Tetragonal Rh3NiCu4 from first principles

This crystal was derived from Rh3NiZn4 (P4/mmm) by replacing Zn by Cu.

Our DFT code relaxed the cell in r2SCAN, with our DFT code's soft PAW datasets, plane waves to 500 eV, Gaussian smearing of 0.1 eV. That geometry also served for PBEsol+SOC (VASP). A copy was also relaxed with the hybrid HSE06 (our DFT code) and PBEsol (our DFT code).

Computing times, on virtual CPUs of a shared AMD EPYC server
Method | k-points | One run
r2SCAN (our DFT code) | 12×12×3 | 1.9 min on 1 CPU
PBEsol (our DFT code) | 12×12×3 | 65 s on 1 CPU
PBEsol+SOC (VASP) | 12×12×3 | not given
r2SCAN+rVV10 (our DFT code) | 12×12×3 | 73 s on 1 CPU
HSE03 (our DFT code) | 10×10×3 | 57 s on 12 CPUs
HSE06 (our DFT code) | 10×10×3 | 53 s on 12 CPUs
PBEsol+DMFT (w2dynamics) | 14×14×2 | not given
One run is the wall time to compute the 8-atom cell from scratch, at fixed geometry with those k-points, plus any analysis of its bands, orbitals and charges, which differs between methods. DMFT's k-points and times are for primitive cells, which can have fewer atoms, and one run covers its bands and all the iterations of its loop.

The cell's proportions changed by 38% as it relaxed. r2SCAN tends to overstate a metal's moments. HSE06 tends to make a metal's bands too wide and its moments too large, so a GGA is often nearer to measurement. The density of states is a broadened average over interpolated bands, and can be 20% or more from the value at the Fermi level itself. The spins were started parallel, and another order may lie lower.

The crystal is tetragonal (P4/mmm). Its primitive cell in fractional coordinates:
a, b, c = 2.637, 2.637, 14.265 Å; α, β, γ = 90°, 90°, 90°
Ni 0 0 0
Cu 0.5 0.5 0.1135
Cu 0.5 0.5 0.8865
Cu 0.5 0.5 0.3708
Cu 0.5 0.5 0.6292
Rh 0 0 0.5
Rh 0 0 0.2415
Rh 0 0 0.7585

Property | Method and value
Formation energy (eV/atom) | r2SCAN gives 0.118, PBEsol gives 0.141
Spin moment per atom (μB) | r2SCAN gives 0.41, HSE06 gives 0.58, PBEsol gives 0.12, PBEsol+SOC gives 0.17
Volume per atom (Å³) | r2SCAN gives 12.40, PBEsol gives 12.17
Bulk modulus (GPa) | PBEsol gives 213
Density of states at E_F (states/eV per atom) | r2SCAN gives 1.04, HSE06 gives 0.48, PBEsol gives 1.56, PBEsol+SOC gives 1.55
Shear modulus (GPa) | PBEsol gives 64
Debye temperature from elasticity (K) | PBEsol gives 359
Highest phonon at Γ (cm⁻¹) | PBEsol gives 275

It has no band gap in r2SCAN. It has none in HSE03 or HSE06 either. Dynamical mean-field theory (PBEsol+DMFT in w2dynamics; U = 9.4 eV and J = 0.98 eV on Cu d; U = 8.5 eV and J = 0.93 eV on Ni d; U = 4.5 eV and J = 0.67 eV on Rh d) describes the paramagnet at 600 K. Such results depend on U and J. The paramagnet is a Fermi liquid. It has a mass enhancement of 1.5 and no large unscreened d moment.

At 0 K, PBEsol finds no imaginary vibration at the zone centre. In r2SCAN it is unstable against its elements.